Crystal record: Ag3HgLi12 (Pm-3m)

This crystal was modelled from HgBi3 (I4/mmm) by replacing Bi by Li, then replacing 75% of the Hg by Ag in an ordered pattern.

Method
PBE: plane-wave DFT (VASP), gave the structure
SevenNet-l3i5: machine-learned potential, relaxed for itself

Computing times, on virtual CPUs of a shared server
Method | k-points | Work | Runs | Total CPU time
PBE (VASP) | 5×5×5 | 5 cells of 16 atoms, relaxed | 18 | 37 min
SevenNet-l3i5 | n/a | 5 cells of 16 atoms, relaxed, some with phonons and elastic constants | 56 | 0.8 min
This crystal was computed as one of a series. A total includes any relaxation, mostly from another method's geometry, and further runs for band edges, spin states, other properties or references, whose cells and meshes can differ.

The density of states is a broadened average over interpolated bands, and can be 20% or more from the value at the Fermi level itself.

Structure
The crystal is cubic, Pm-3m (No. 221), with a = 6.469 Å. Its sites are Ag 3d (0, 0, 1/2); Hg 1b (1/2, 1/2, 1/2); Li 8g (0.249, 0.249, 0.249), 3c (0, 1/2, 1/2), 1a (0, 0, 0).

Properties
Method | Formation energy (eV/atom) | Volume per atom (Å³) | Bulk modulus (GPa) | Density of states within 0.4 eV of E_F (states/eV per atom)
PBE | −0.192 | 16.92 | n/a | 0.38
SevenNet-l3i5 | −0.193 | 17.21 | 21 | n/a

It has no band gap in PBE.

Stability
At 0 K, SevenNet-l3i5 finds no imaginary vibration at the zone centre. Its PBE energy of mixing from HgLi3 and AgLi3 in the Fm-3m structure is +5 meV/atom.